Relaxed structures: SnGe3

In SnGe3, every Sn atom was replaced by Si or Pb. Each began in the structure of SnGe3, and the atoms and the lattice relaxed within its symmetry.

PbGe3 (P63mc), relaxed in PBEsol (VASP):
{"group": "P6_3mc", "cell": {"a": 4.208, "c": 14.052}, "sites": [["Ge", "2a", 0, 0, 0.1026], ["Ge", "2b", "1/3", "2/3", 0.656], ["Ge", "2b", "1/3", "2/3", 0.8321], ["Pb", "2a", 0, 0, 0.4094]]}

PbGe3 (P63mc), held on the lattice of SnGe3, relaxed in PBEsol (VASP):
{"group": "P6_3mc", "cell": {"a": 4.164, "c": 13.674}, "sites": [["Ge", "2a", 0, 0, 0.1034], ["Ge", "2b", "1/3", "2/3", 0.6549], ["Ge", "2b", "1/3", "2/3", 0.8327], ["Pb", "2a", 0, 0, 0.409]]}
